Monoclinic ZnAl2SnN4 from first principles

The starting structure is that of InGaN2 (P3m1), with In replaced by equal parts of Zn and Sn and Ga replaced by Al in one ordered arrangement.

How was it computed?
Quantum ESPRESSO relaxed the cell in PBEsol, with GBRV 1.5 ultrasoft PBEsol pseudopotentials, cutoffs of 60 Ry for the orbitals and 480 Ry for the density, and Gaussian smearing of 0.02 eV. That geometry also served for G0W0@PBE (VASP). A copy was also relaxed with the machine-learned potential PET-OMat-S.

Computing times, on virtual CPUs of a shared server
Method | k-points | One run
PBEsol (Quantum ESPRESSO) | 5×8×5 | 3.9 min on 2 CPUs
r2SCAN (VASP) | 5×8×5 | not given
HSE06@PBE (GPAW) | 3×5×3 | not given
G0W0@PBE (VASP) | 2×4×2 | not given
PET-OMat-S | n/a | under 1 s on 1 CPU
One run is the wall time to compute the 8-atom cell from scratch, at fixed geometry with those k-points, plus any analysis of its bands, orbitals and charges, which differs between methods.

The G0W0@PBE gap is rough, as its k-mesh is coarse.

Where are the atoms?
The crystal is monoclinic (Pm). Its primitive cell in JSON:
{"lattice_angstrom": [[5.279, 0.0, -0.0003], [0.0, 3.2384, 0.0], [-0.0004, 0.0, 5.5799]], "species": ["N", "N", "N", "N", "Al", "Al", "Zn", "Sn"], "fractional": [[0.8596, 0.5, 0.8421], [0.3951, 0.0, 0.9983], [0.857, 0.0, 0.3277], [0.3959, 0.5, 0.4977], [0.5044, 0.5, 0.8439], [0.4974, 0.0, 0.3218], [0.0097, 0.0, 0.9941], [0.9977, 0.5, 0.5077]]}

What does the calculation predict?
Property | Method and value
Band gap (eV) | PBEsol gives 0.79, G0W0@PBE gives 1.83
Formation energy (eV/atom) | PBEsol gives −0.715, PET-OMat-S gives −0.664
Volume per atom (Å³) | PBEsol gives 11.92, PET-OMat-S gives 12.23
Bulk modulus (GPa) | PET-OMat-S gives 156
Harmonic-mean electron mass (m_e) | PBEsol gives 0.167

In PBEsol the gap is direct.

What is known of its stability?
At 0 K, PET-OMat-S finds no imaginary vibration in a supercell of 32 atoms.